Relaxed structures: SiO2

In SiO2, one O atom in 24 (site 1 of 3) was replaced by H or Br. All runs used one cell of 36 atoms, in which the atoms and the lattice relaxed.

SiO2 (C2/c), relaxed in r2SCAN+D3(BJ):
{"group": "C2/c", "cell": {"a": 13.681, "b": 4.802, "c": 8.609, "beta": 128.77}, "sites": [["O", "8f", 0.061, 0.233, 0.1793], ["O", "8f", 0.1086, 0.1592, 0.9302], ["O", "8f", 0.2104, 0.4193, 0.681], ["Si", "4e", 0, 0.0366, 0.25], ["Si", "8f", 0.1664, 0.2606, 0.1512]]}

H substituting for O (site 1 of 3) in SiO2 (C2/c), 1 in 24, spin-polarized, relaxed in r2SCAN:
36
Lattice="6.9576 -2.3102 0.0231 1.4851 2.4582 6.7894 -0.1821 -9.747 0.0055" pbc="T T T"
O 5.04 -3.307 0.402
O 5.089 -7.99 0.567
Si 1.382 -8.305 1.059
Si 1.388 -3.585 1.054
O 2.17 -6.882 1.153
H 6.369 -11.228 1.318
O 6.774 -6.099 1.327
O 1.748 -2.03 1.282
Si 5.415 -2.375 1.666
Si 5.545 -7.021 1.783
O 2.091 -9.352 2.111
O 2.257 -4.449 2.12
O 4.182 -1.43 2.092
O 4.359 -6.035 2.247
Si 2.612 -1.164 2.345
Si 2.754 -5.968 2.352
O 5.893 -3.31 2.892
O 5.99 -7.935 3.032
O 2.268 -6.484 3.805
O 2.266 -1.598 3.862
Si 5.608 -3.609 4.448
Si 5.59 -8.382 4.528
O 4.032 -3.409 4.725
O 6.169 -0.19 4.663
O 3.997 -8.246 4.756
O 6.015 -5.132 4.781
Si 2.676 -7.379 5.095
Si 2.749 -2.512 5.109
O 6.56 -2.672 5.364
O 1.522 -3.48 5.536
O 1.62 1.391 5.462
O 6.449 -7.53 5.624
Si 6.985 -1.15 5.674
Si 6.896 -5.983 5.837
O 3.035 -6.409 6.331
O 3.197 -1.546 6.324

H substituting for O (site 1 of 3) in SiO2 (C2/c), 1 in 24, spin-polarized, relaxed in PBEsol:
36
Lattice="6.9966 -2.3551 0.013 1.4765 2.4853 6.8447 -0.1612 -9.8708 0.0072" pbc="T T T"
O 5.098 -3.337 0.4
O 5.133 -8.11 0.559
Si 1.39 -8.482 1.063
Si 1.396 -3.673 1.072
O 2.148 -7.032 1.183
O 6.808 -6.202 1.336
O 1.771 -2.116 1.314
H 6.486 -11.363 1.362
Si 5.457 -2.409 1.682
Si 5.574 -7.135 1.783
O 2.119 -9.531 2.112
O 2.26 -4.57 2.122
O 4.214 -1.462 2.104
O 4.372 -6.15 2.233
Si 2.759 -6.095 2.36
Si 2.633 -1.221 2.362
O 5.909 -3.366 2.913
O 6.021 -8.053 3.04
O 2.29 -6.578 3.837
O 2.29 -1.624 3.896
Si 5.633 -3.626 4.485
Si 5.626 -8.47 4.554
O 6.206 -0.153 4.71
O 4.024 -8.361 4.78
O 6.052 -5.151 4.828
O 4.05 -3.445 4.778
Si 2.707 -7.479 5.128
Si 2.76 -2.541 5.153
O 6.58 -2.659 5.385
O 1.624 1.416 5.502
O 6.475 -7.585 5.638
O 1.525 -3.514 5.57
Si 7.019 -1.136 5.711
Si 6.93 -6.037 5.866
O 3.081 -6.51 6.37
O 3.195 -1.574 6.379

H substituting for O (site 1 of 3) in SiO2 (C2/c), 1 in 24, spin-polarized, relaxed in r2SCAN+D3(BJ):
36
Lattice="6.8853 -2.2734 0.0509 1.4986 2.4235 6.7072 -0.1887 -9.6173 0.0094" pbc="T T T"
O 4.891 -3.238 0.427
O 4.971 -7.861 0.572
Si 1.388 -3.498 1.038
Si 1.354 -8.147 1.054
O 2.147 -6.726 1.135
H 6.292 -11.035 1.227
O 1.759 -1.944 1.241
O 6.691 -5.966 1.279
Si 5.359 -2.294 1.651
Si 5.483 -6.898 1.772
O 4.163 -1.328 2.134
O 2.022 -9.158 2.167
O 2.211 -4.327 2.165
O 4.317 -5.917 2.29
Si 2.711 -5.847 2.37
Si 2.581 -1.098 2.352
O 5.918 -3.211 2.858
O 5.983 -7.828 2.99
O 2.202 -6.402 3.8
O 2.214 -1.589 3.846
Si 5.592 -3.598 4.385
Si 5.556 -8.316 4.464
O 4.008 -3.422 4.624
O 6.145 -0.255 4.567
O 3.96 -8.188 4.663
O 6.008 -5.128 4.668
Si 2.663 -7.311 5.061
Si 2.751 -2.513 5.061
O 6.505 -2.705 5.379
O 1.546 -3.488 5.524
O 1.627 1.334 5.473
O 6.391 -7.492 5.601
Si 6.916 -1.173 5.65
Si 6.839 -5.943 5.791
O 3.092 -6.348 6.28
O 3.259 -1.55 6.255

Br substituting for O (site 1 of 3) in SiO2 (C2/c), 1 in 24, spin-polarized, relaxed in r2SCAN:
36
Lattice="7.2197 -2.501 0.0319 1.5486 2.6621 6.8644 -0.1062 -10.2985 -0.1062" pbc="T T T"
O 5.357 -3.939 0.359
O 5.747 -8.414 0.562
Si 1.732 -9.033 0.92
Si 1.43 -4.038 1.038
O 2.71 -7.764 1.056
O 2.011 -2.569 1.294
O 2.405 -10.33 1.58
Si 5.664 -2.906 1.588
O 2.381 -5.181 1.664
O 4.469 -1.786 1.693
O 7.226 -6.606 1.805
Si 5.865 -7.45 1.851
O 4.662 -6.387 1.94
Br 7.228 -10.818 2.123
Si 3.074 -6.561 2.092
Si 2.934 -1.535 2.103
O 5.627 -3.778 2.953
O 5.831 -8.349 3.184
O 2.688 -6.924 3.625
O 2.718 -1.711 3.695
Si 5.681 -3.628 4.551
Si 5.695 -8.609 4.765
O 6.666 -2.402 4.924
Si 2.76 -7.695 5.047
O 6.24 -10.086 5.055
O 4.12 -8.566 5.148
O 6.259 -4.997 5.148
O 4.171 -3.422 5.101
Si 2.797 -2.571 5.06
O 1.497 -3.538 5.181
O 1.56 1.667 5.329
O 6.563 -7.537 5.615
Si 7.196 -1.067 5.647
Si 7.219 -6.078 5.849
O 2.828 -6.607 6.258
O 2.797 -1.557 6.313

Br substituting for O (site 1 of 3) in SiO2 (C2/c), 1 in 24, spin-polarized, relaxed in r2SCAN+D3(BJ):
36
Lattice="7.124 -2.446 0.0062 1.517 2.6421 6.8729 -0.0847 -10.0162 -0.1903" pbc="T T T"
O 5.343 -4.016 0.353
O 5.627 -8.334 0.491
Si 1.717 -8.639 0.815
O 2.476 -7.228 0.921
Si 1.446 -3.781 1.005
O 1.761 -2.23 1.301
O 2.621 -9.826 1.412
Si 5.601 -2.907 1.523
O 4.341 -1.86 1.602
O 7.186 -6.59 1.723
O 2.589 -4.704 1.688
Si 5.798 -7.374 1.776
O 4.646 -6.268 1.877
Si 3.061 -6.2 2.04
Si 2.889 -1.356 2.058
Br 7.138 -10.684 2.153
O 5.63 -3.742 2.909
O 5.737 -8.254 3.114
O 2.636 -6.599 3.554
O 2.699 -1.453 3.661
Si 5.598 -3.622 4.504
Si 5.618 -8.47 4.699
Si 2.714 -7.362 4.981
O 4.106 -3.246 4.993
O 6.715 -2.548 4.961
Si 2.774 -2.34 5.012
O 4.078 -8.216 5.121
O 5.973 -5.066 5.107
O 1.452 -3.272 5.134
O 6.071 0.009 5.174
O 1.513 1.695 5.328
O 6.656 -7.521 5.509
Si 7.098 -1.147 5.65
Si 7.111 -5.991 5.779
O 2.738 -6.265 6.185
O 2.854 -1.352 6.286

Br substituting for O (site 1 of 3) in SiO2 (C2/c), 1 in 24, spin-polarized, relaxed in HSE06:
36
Lattice="7.2376 -2.5196 0.0455 1.5592 2.6647 6.9005 -0.1166 -10.4031 -0.068" pbc="T T T"
O 5.362 -3.901 0.369
O 5.728 -8.511 0.562
Si 1.707 -9.204 0.987
Si 1.432 -4.175 1.095
O 2.744 -7.992 1.185
O 2.06 -2.75 1.448
Si 5.672 -2.88 1.608
O 2.311 -5.393 1.677
O 2.389 -0.155 1.692
O 7.218 -6.738 1.823
O 4.457 -1.784 1.751
Si 5.849 -7.567 1.864
O 4.646 -6.5 1.971
Br 7.229 -10.928 2.154
Si 3.065 -6.722 2.154
Si 2.914 -1.605 2.173
O 5.698 -3.754 2.974
O 5.807 -8.482 3.188
O 2.701 -7.024 3.704
O 2.731 -1.7 3.775
Si 5.722 -3.589 4.574
Si 5.712 -8.66 4.785
O 6.631 -2.31 4.952
Si 2.777 -7.8 5.121
O 4.195 -3.454 5.102
Si 2.827 -2.594 5.117
O 6.336 -10.086 5.153
O 4.143 -8.665 5.196
O 6.363 -4.914 5.203
O 1.52 -3.552 5.232
O 1.582 1.674 5.368
O 6.536 -7.498 5.55
Si 7.225 -1.014 5.695
Si 7.241 -6.082 5.867
O 2.855 -6.726 6.343
O 2.86 -1.611 6.394
